Relaxed structures: TiCo2Al3

One point defect at a time was put into TiCo2Al3: Ti-on-Al antisite (8-fold site); Co vacancy; Ti-on-Co antisite. The perfect cell has 24 atoms. Its lattice was held, and the atoms relaxed.

A neutral Ti-on-Al antisite (8-fold site) in TiCo2Al3 (P4/mmm), 24-atom cell, relaxed in r2SCAN:
{"group": "I4/mmm", "cell": {"a": 5.619, "c": 19.482}, "sites": [["Al", "2a", 0, 0, 0], ["Al", "4c", 0, 0.5, 0], ["Al", "4e", 0, 0, 0.1483], ["Al", "4e", 0, 0, 0.3522], ["Al", "8g", 0, 0.5, 0.1475], ["Co", "16m", 0.2493, 0.2493, 0.074], ["Ti", "2b", 0, 0, 0.5], ["Ti", "8f", 0.25, 0.25, 0.25]]}

A neutral Ti-on-Al antisite (8-fold site) in TiCo2Al3 (P4/mmm), 24-atom cell, relaxed in PBEsol:
{"group": "I4/mmm", "cell": {"a": 5.613, "c": 19.398}, "sites": [["Al", "2a", 0, 0, 0], ["Al", "4c", 0, 0.5, 0], ["Al", "4e", 0, 0, 0.1489], ["Al", "4e", 0, 0, 0.352], ["Al", "8g", 0, 0.5, 0.1479], ["Co", "16m", 0.2492, 0.2492, 0.0743], ["Ti", "2b", 0, 0, 0.5], ["Ti", "8f", 0.25, 0.25, 0.25]]}

A neutral Co vacancy in TiCo2Al3 (P4/mmm), 24-atom cell, relaxed in r2SCAN:
{"group": "I4mm", "cell": {"a": 5.619, "c": 19.482}, "sites": [["Al", "8c", 0.2453, 0.2453, 0.2487], ["Al", "8c", 0.2467, 0.2467, 0.1042], ["Al", "8c", 0.2487, 0.2487, 0.8967], ["Co", "2a", 0, 0, 0.3267], ["Co", "2a", 0, 0, 0.6768], ["Co", "2a", 0, 0, 0.8225], ["Co", "4b", 0, 0.5, 0.1761], ["Co", "4b", 0, 0.5, 0.3214], ["Ti", "2a", 0, 0, 0.5007], ["Ti", "2a", 0, 0, 0.9972], ["Ti", "4b", 0, 0.5, 0.0032]]}

A neutral Co vacancy in TiCo2Al3 (P4/mmm), 24-atom cell, relaxed in PBEsol:
{"group": "I4mm", "cell": {"a": 5.613, "c": 19.398}, "sites": [["Al", "8c", 0.2455, 0.2455, 0.2488], ["Al", "8c", 0.2463, 0.2463, 0.1037], ["Al", "8c", 0.2488, 0.2488, 0.8972], ["Co", "2a", 0, 0, 0.3269], ["Co", "2a", 0, 0, 0.6764], ["Co", "2a", 0, 0, 0.8231], ["Co", "4b", 0, 0.5, 0.1757], ["Co", "4b", 0, 0.5, 0.3216], ["Ti", "2a", 0, 0, 0.5005], ["Ti", "2a", 0, 0, 0.9973], ["Ti", "4b", 0, 0.5, 0.0031]]}

A neutral Ti-on-Co antisite in TiCo2Al3 (P4/mmm), 24-atom cell, relaxed in r2SCAN:
{"group": "I4mm", "cell": {"a": 5.619, "c": 19.482}, "sites": [["Al", "8c", 0.2364, 0.2364, 0.5982], ["Al", "8c", 0.2423, 0.2423, 0.754], ["Al", "8c", 0.2498, 0.2498, 0.398], ["Co", "2a", 0, 0, 0.3233], ["Co", "2a", 0, 0, 0.6782], ["Co", "2a", 0, 0, 0.827], ["Co", "4b", 0, 0.5, 0.1763], ["Co", "4b", 0, 0.5, 0.3259], ["Ti", "2a", 0, 0, 0.1734], ["Ti", "2a", 0, 0, 0.4977], ["Ti", "2a", 0, 0, 0.9979], ["Ti", "4b", 0, 0.5, 0.4987]]}

A neutral Ti-on-Co antisite in TiCo2Al3 (P4/mmm), 24-atom cell, relaxed in PBEsol:
{"group": "I4mm", "cell": {"a": 5.613, "c": 19.398}, "sites": [["Al", "8c", 0.2375, 0.2375, 0.5978], ["Al", "8c", 0.2416, 0.2416, 0.754], ["Al", "8c", 0.2493, 0.2493, 0.3984], ["Co", "2a", 0, 0, 0.3227], ["Co", "2a", 0, 0, 0.6775], ["Co", "2a", 0, 0, 0.8277], ["Co", "4b", 0, 0.5, 0.176], ["Co", "4b", 0, 0.5, 0.3262], ["Ti", "2a", 0, 0, 0.1739], ["Ti", "2a", 0, 0, 0.4976], ["Ti", "2a", 0, 0, 0.9983], ["Ti", "4b", 0, 0.5, 0.4985]]}
